Relaxed structures: LaAuIn

The outermost plane of La on both faces of a (001) film of LaAuIn was replaced by Ca, Sr or Nd. The film has 18 atoms in its cell. They relaxed, at the in-plane lattice that an earlier step gave it.

A (001) film of LaAuIn, about 12 Å thick (on the ordered crystal's own axes), relaxed in PBEsol (VASP):
18
Lattice="7.5868 0 0 0 4.7752 0 0 0 24.494" pbc="T T F"
La 0.426 1.194 6.718
Au 5.971 3.581 7.309
In 2.949 3.581 7.373
In 5.041 1.194 8.562
Au 2.189 1.194 9.034
La 7.569 3.581 9.701
La 3.708 3.581 10.729
Au 5.863 1.194 11.373
In 1.226 1.194 11.689
In 6.361 3.581 12.805
Au 1.724 3.581 13.121
La 3.879 1.194 13.765
La 0.018 1.194 14.793
Au 5.398 3.581 15.46
In 2.546 3.581 15.932
In 4.638 1.194 17.121
Au 1.616 1.194 17.185
La 7.161 3.581 17.776

A (001) film of LaAuIn, about 12 Å thick (on the ordered crystal's own axes), relaxed in PBEsol+D4 (our DFT code):
18
Lattice="7.5868 0 0 0 4.7752 0 0 0 24.494" pbc="T T F"
La 0.43 1.194 6.774
In 2.95 3.581 7.419
Au 5.961 3.581 7.372
In 5.055 1.194 8.606
Au 2.217 1.194 9.069
La 7.581 3.581 9.743
La 3.718 3.581 10.749
Au 5.881 1.194 11.39
In 1.233 1.194 11.688
In 6.354 3.581 12.806
Au 1.706 3.581 13.104
La 3.868 1.194 13.745
La 0.006 1.194 14.751
Au 5.369 3.581 15.425
In 2.531 3.581 15.888
Au 1.626 1.194 17.122
In 4.637 1.194 17.075
La 7.157 3.581 17.72

A (001) film of LaAuIn, about 12 Å thick (on the ordered crystal's own axes), relaxed in r2SCAN (our DFT code):
18
Lattice="7.5868 0 0 0 4.7752 0 0 0 24.494" pbc="T T F"
La 0.224 1.194 6.5
Au 5.761 3.581 7.171
In 2.752 3.581 7.267
In 4.797 1.194 8.439
Au 1.934 1.194 8.934
La 7.432 3.581 9.558
La 3.592 3.581 10.674
Au 5.792 1.194 11.301
In 1.184 1.194 11.717
In 6.403 3.581 12.777
Au 1.795 3.581 13.193
La 3.995 1.194 13.82
La 0.154 1.194 14.936
Au 5.653 3.581 15.56
In 2.789 3.581 16.055
In 4.835 1.194 17.227
Au 1.826 1.194 17.323
La 7.363 3.581 17.994

A (001) film of LaAuIn, about 12 Å thick (on the ordered crystal's own axes), with Ca for the outermost La, relaxed in PBEsol (VASP):
18
Lattice="7.5868 0 0 0 4.7752 0 0 0 24.0543" pbc="T T F"
Ca 0.019 1.194 6.52
Au 5.636 3.581 7.195
In 2.687 3.581 7.288
In 4.894 1.194 8.441
Au 2.061 1.194 8.768
La 7.51 3.581 9.434
La 3.635 3.581 10.555
Au 5.915 1.194 11.125
In 1.224 1.194 11.464
In 6.362 3.581 12.591
Au 1.672 3.581 12.929
La 3.952 1.194 13.5
La 0.077 1.194 14.62
Au 5.526 3.581 15.286
In 2.693 3.581 15.613
In 4.9 1.194 16.766
Au 1.951 1.194 16.859
Ca 7.568 3.581 17.534

A (001) film of LaAuIn, about 12 Å thick (on the ordered crystal's own axes), with Ca for the outermost La, relaxed in r2SCAN (our DFT code):
18
Lattice="7.5868 0 0 0 4.7752 0 0 0 24.0543" pbc="T T F"
Ca 0.066 1.194 6.358
Au 5.647 3.581 7.034
In 2.681 3.581 7.156
In 4.864 1.194 8.296
Au 2.026 1.194 8.712
La 7.481 3.581 9.331
La 3.618 3.581 10.489
Au 5.86 1.194 11.082
In 1.188 1.194 11.479
In 6.399 3.581 12.575
Au 1.727 3.581 12.972
La 3.969 1.194 13.565
La 0.106 1.194 14.723
Au 5.561 3.581 15.342
In 2.722 3.581 15.758
In 4.906 1.194 16.898
Au 1.94 1.194 17.02
Ca 7.521 3.581 17.697

A (001) film of LaAuIn, about 12 Å thick (on the ordered crystal's own axes), with Sr for the outermost La, relaxed in PBEsol (VASP):
18
Lattice="7.5868 0 0 0 4.7752 0 0 0 24.0543" pbc="T T F"
Sr 0.16 1.194 6.305
Au 5.645 3.581 7.179
In 2.752 3.581 7.259
In 4.938 1.194 8.418
Au 2.117 1.194 8.812
La 7.535 3.581 9.426
La 3.64 3.581 10.548
Au 5.908 1.194 11.117
In 1.214 1.194 11.482
In 6.373 3.581 12.572
Au 1.679 3.581 12.937
La 3.947 1.194 13.506
La 0.052 1.194 14.629
Au 5.47 3.581 15.242
In 2.649 3.581 15.636
In 4.834 1.194 16.795
Au 1.941 1.194 16.876
Sr 7.427 3.581 17.749

A (001) film of LaAuIn, about 12 Å thick (on the ordered crystal's own axes), with Sr for the outermost La, relaxed in PBEsol+D4 (our DFT code):
18
Lattice="7.5868 0 0 0 4.7752 0 0 0 24.0543" pbc="T T F"
Sr 0.159 1.194 6.37
In 2.755 3.581 7.304
Au 5.644 3.581 7.251
In 4.957 1.194 8.471
Au 2.144 1.194 8.838
La 7.556 3.581 9.474
La 3.654 3.581 10.571
Au 5.931 1.194 11.142
In 1.228 1.194 11.479
In 6.359 3.581 12.576
Au 1.656 3.581 12.913
La 3.933 1.194 13.484
La 0.031 1.194 14.58
Au 5.443 3.581 15.216
In 2.63 3.581 15.583
Au 1.943 1.194 16.803
In 4.832 1.194 16.75
Sr 7.428 3.581 17.684

A (001) film of LaAuIn, about 12 Å thick (on the ordered crystal's own axes), with Sr for the outermost La, relaxed in r2SCAN (our DFT code):
18
Lattice="7.5868 0 0 0 4.7752 0 0 0 24.0543" pbc="T T F"
Sr 0.286 1.194 6.143
Au 5.721 3.581 6.999
In 2.815 3.581 7.12
In 4.944 1.194 8.252
Au 2.122 1.194 8.778
La 7.521 3.581 9.334
La 3.638 3.581 10.484
Au 5.848 1.194 11.071
In 1.174 1.194 11.5
In 6.413 3.581 12.554
Au 1.739 3.581 12.983
La 3.949 1.194 13.571
La 0.066 1.194 14.721
Au 5.465 3.581 15.277
In 2.642 3.581 15.803
In 4.771 1.194 16.934
Au 1.866 1.194 17.055
Sr 7.3 3.581 17.912
